Tetragonal Ti2CuAl2 from first principles

This crystal was modelled from Ti2CoAl2 (Imm2; itself made from Al by substitution) by replacing Co by Cu.

The geometry is from r2SCAN (VASP, 500 eV cutoff) under symmetry constraints. Single-point runs followed with optB88-vdW (VASP). Values from the machine-learned potential MACE-MPA-0 and GAM (VASP) follow a separate relaxation.

Computing times, on virtual CPUs of a shared Intel Xeon server
Method | k-points | One run
r2SCAN (VASP) | 12×12×12 | 2.3 min on 6 CPUs
optB88-vdW (VASP) | 12×12×12 | 3.1 min on 1 CPU
GAM (VASP) | 12×12×12 | 71 s on 2 CPUs
LAK (VASP) | 12×12×12 | 9.5 min on 2 CPUs
MACE-MPA-0 | n/a | under 1 s on 1 CPU
One run is the wall time to compute the 5-atom cell from scratch, at fixed geometry with those k-points, plus any analysis of its bands, orbitals and charges, which differs between methods.

GAM is a nonseparable gradient functional of the Minnesota family, made for molecules, including those with transition metals. The density of states is a broadened average over interpolated bands, and can be 20% or more from the value at the Fermi level itself.

The crystal is tetragonal (I4mm). Its primitive cell in fractional coordinates:
a, b, c = 2.848, 2.848, 9.451 Å; α, β, γ = 98.67°, 98.67°, 90°
Al 0.9972 0.9972 0.9944
Al 0.2116 0.2116 0.4232
Ti 0.3921 0.3921 0.7842
Ti 0.6053 0.6053 0.2105
Cu 0.7938 0.7938 0.5876

At 0 K, MACE-MPA-0 finds no imaginary vibration in a supercell of 80 atoms.

Property | Method and value
Formation energy (eV/atom) | r2SCAN gives −0.375, MACE-MPA-0 gives −0.349, GAM gives −0.321
Volume per atom (Å³) | r2SCAN gives 14.98, MACE-MPA-0 gives 15.12, GAM gives 15.10
Bulk modulus (GPa) | MACE-MPA-0 gives 131
Density of states within 0.4 eV of E_F (states/eV per atom) | r2SCAN gives 0.65, optB88-vdW gives 0.71, GAM gives 0.71

It has no band gap in r2SCAN, and the states at the Fermi level are mainly Ti d. The force field EAM disagrees on the bulk modulus, giving 75 GPa.